Relaxed structures: NbFe8Al3

In NbFe8Al3, one Al atom in 9 (next to 3 Al, 12 Fe and 1 Nb) was replaced by Si, Cd or Pb. All runs used one cell of 36 atoms, in which the atoms and the lattice relaxed.

Si substituting for Al (next to 3 Al, 12 Fe and 1 Nb) in NbFe8Al3 (P3m1), 1 in 9, spin-polarized, relaxed in r2SCAN:
{"group": "P31m", "cell": {"a": 8.317, "c": 7.737}, "sites": [["Al", "2b", "1/3", "2/3", 0.6277], ["Al", "3c", 0, 0.3333, 0.1347], ["Al", "3c", 0, 0.3356, 0.5094], ["Fe", "3c", 0, 0.4982, 0.8196], ["Fe", "3c", 0, 0.6678, 0.5729], ["Fe", "3c", 0, 0.6682, 0.0711], ["Fe", "3c", 0, 0.8361, 0.3241], ["Fe", "6d", 0.164, 0.333, 0.8185], ["Fe", "6d", 0.1689, 0.6679, 0.3219], ["Nb", "1a", 0, 0, 0.0021], ["Nb", "2b", "1/3", "2/3", 0.0059], ["Si", "1a", 0, 0, 0.6254]]}

Si substituting for Al (next to 3 Al, 12 Fe and 1 Nb) in NbFe8Al3 (P3m1), 1 in 9, spin-polarized, relaxed in PBEsol:
{"group": "P31m", "cell": {"a": 8.075, "c": 7.551}, "sites": [["Al", "2b", "1/3", "2/3", 0.3713], ["Al", "3c", 0, 0.6637, 0.4916], ["Al", "3c", 0, 0.6672, 0.8611], ["Fe", "3c", 0, 0.1628, 0.6752], ["Fe", "3c", 0, 0.33, 0.4246], ["Fe", "3c", 0, 0.3327, 0.931], ["Fe", "3c", 0, 0.5041, 0.1805], ["Fe", "6d", 0.1612, 0.8286, 0.1815], ["Fe", "6d", 0.1703, 0.5026, 0.6781], ["Nb", "1a", 0, 0, 0.0031], ["Nb", "2b", "1/3", "2/3", 0], ["Si", "1a", 0, 0, 0.3724]]}

Cd substituting for Al (next to 3 Al, 12 Fe and 1 Nb) in NbFe8Al3 (P3m1), 1 in 9, spin-polarized, relaxed in r2SCAN:
{"group": "P31m", "cell": {"a": 8.349, "c": 7.811}, "sites": [["Al", "2b", "1/3", "2/3", 0.627], ["Al", "3c", 0, 0.3336, 0.1345], ["Al", "3c", 0, 0.3366, 0.5092], ["Cd", "1a", 0, 0, 0.6298], ["Fe", "3c", 0, 0.498, 0.8188], ["Fe", "3c", 0, 0.6642, 0.5718], ["Fe", "3c", 0, 0.6647, 0.0703], ["Fe", "3c", 0, 0.8338, 0.3174], ["Fe", "6d", 0.1667, 0.3365, 0.8219], ["Fe", "6d", 0.1683, 0.6665, 0.3215], ["Nb", "1a", 0, 0, 0.0098], ["Nb", "2b", "1/3", "2/3", 0.0064]]}

Cd substituting for Al (next to 3 Al, 12 Fe and 1 Nb) in NbFe8Al3 (P3m1), 1 in 9, spin-polarized, relaxed in PBEsol:
{"group": "P31m", "cell": {"a": 8.108, "c": 7.629}, "sites": [["Al", "2b", "1/3", "2/3", 0.6292], ["Al", "3c", 0, 0.3336, 0.1381], ["Al", "3c", 0, 0.3341, 0.5083], ["Cd", "1a", 0, 0, 0.628], ["Fe", "3c", 0, 0.4941, 0.8192], ["Fe", "3c", 0, 0.6608, 0.5741], ["Fe", "3c", 0, 0.6649, 0.0688], ["Fe", "3c", 0, 0.8348, 0.3153], ["Fe", "6d", 0.1655, 0.3372, 0.8226], ["Fe", "6d", 0.1697, 0.6666, 0.322], ["Nb", "1a", 0, 0, 0.0025], ["Nb", "2b", "1/3", "2/3", 0.0025]]}

Pb substituting for Al (next to 3 Al, 12 Fe and 1 Nb) in NbFe8Al3 (P3m1), 1 in 9, spin-polarized, relaxed in r2SCAN:
{"group": "P31m", "cell": {"a": 8.389, "c": 7.818}, "sites": [["Al", "2b", "1/3", "2/3", 0.3723], ["Al", "3c", 0, 0.6536, 0.4943], ["Al", "3c", 0, 0.6656, 0.8666], ["Fe", "3c", 0, 0.1668, 0.6831], ["Fe", "3c", 0, 0.3349, 0.9295], ["Fe", "3c", 0, 0.3371, 0.4279], ["Fe", "3c", 0, 0.5022, 0.1804], ["Fe", "6d", 0.1679, 0.8289, 0.1771], ["Fe", "6d", 0.1694, 0.5011, 0.6789], ["Nb", "1a", 0, 0, 0.9864], ["Nb", "2b", "1/3", "2/3", 0.9924], ["Pb", "1a", 0, 0, 0.3705]]}

Pb substituting for Al (next to 3 Al, 12 Fe and 1 Nb) in NbFe8Al3 (P3m1), 1 in 9, spin-polarized, relaxed in PBEsol:
{"group": "P31m", "cell": {"a": 8.145, "c": 7.638}, "sites": [["Al", "2b", "1/3", "2/3", 0.3704], ["Al", "3c", 0, 0.6555, 0.4948], ["Al", "3c", 0, 0.6663, 0.8627], ["Fe", "3c", 0, 0.1663, 0.6847], ["Fe", "3c", 0, 0.336, 0.93], ["Fe", "3c", 0, 0.3397, 0.4263], ["Fe", "3c", 0, 0.5049, 0.1801], ["Fe", "6d", 0.1667, 0.8276, 0.1762], ["Fe", "6d", 0.1705, 0.5029, 0.6786], ["Nb", "1a", 0, 0, 0.9941], ["Nb", "2b", "1/3", "2/3", 0.9979], ["Pb", "1a", 0, 0, 0.3718]]}
